In3SeF7 (P3m1)

The starting structure is a calculated one from the Alexandria database (agm003584149).

The geometry is from HSE06+D3 (VASP, 520 eV cutoff) under symmetry constraints. Single-point runs followed with r2SCAN+D4 (VASP). Values from r2SCAN+D3(BJ) (our DFT code) and the machine-learned potential PET-MAD-S 1.6+D3(BJ) follow a separate relaxation.

Computing times, on virtual CPUs of a shared AMD EPYC server
Method | k-points | One run
HSE06+D3 (VASP) | 3×3×3 | not given
r2SCAN+D3(BJ) (our DFT code) | 4×4×5 | 34 s on 1 CPU
r2SCAN+D4 (VASP) | 4×4×5 | not given
OFR2 (VASP) | 4×4×5 | not given
HISS (our DFT code) | 3×3×3 | 95 s on 1 CPU
PET-MAD-S 1.6+D3(BJ) | n/a | under 1 s on 1 CPU
One run is the wall time to compute the 11-atom cell from scratch, at fixed geometry with those k-points, plus any analysis of its bands, orbitals and charges, which differs between methods. Semilocal runs correct the energies, forces and stresses of HSE06+D3 (VASP) and HISS (our DFT code) for a coarse k-mesh, and a single run's time leaves them out.

HSE06+D3 (VASP): In tests on layered crystals, this functional mostly had a layer's own lattice within 1%, but put the layers 2 to 3% too far apart. The HSE06+D3 k-mesh is coarse, which can put its gap about 0.05 eV off.

The crystal is trigonal, P3m1 (No. 156), with a = 6.856 Å, c = 5.768 Å. Its sites are F 1b (1/3, 2/3, 0.814), 3d (0.0374, 0.5187, 0.145), 3d (0.2852, 0.1426, 0.806); Se 1a (0, 0, 0.300); In 3d (0.1619, 0.3239, 0.000). In has 5 F at 2.09 to 2.30 and 1 Se at 2.59 Å.

At 0 K, rVV10 in our DFT code finds no imaginary vibration at the zone centre.

Property | Method and value
Band gap (eV) | HSE06+D3 gives 3.96, r2SCAN+D3(BJ) gives 3.18, r2SCAN+D4 gives 3.20
Formation energy (eV/atom) | r2SCAN+D3(BJ) gives −2.364, PET-MAD-S 1.6+D3(BJ) gives −2.378
Volume per atom (Å³) | HSE06+D3 gives 21.34, r2SCAN+D3(BJ) gives 20.98, PET-MAD-S 1.6+D3(BJ) gives 20.76
Bulk modulus (GPa) | PET-MAD-S 1.6+D3(BJ) gives 20
Harmonic-mean electron mass (m_e) | r2SCAN+D3(BJ) gives 0.561
Shear modulus (GPa) | PET-MAD-S 1.6+D3(BJ) gives 8
Highest TO phonon at Γ (cm⁻¹) | PET-MAD-S 1.6+D3(BJ) gives 464

In HSE06+D3 the gap is indirect. rVV10 in our DFT code disagrees on the band gap, giving 2.19 eV.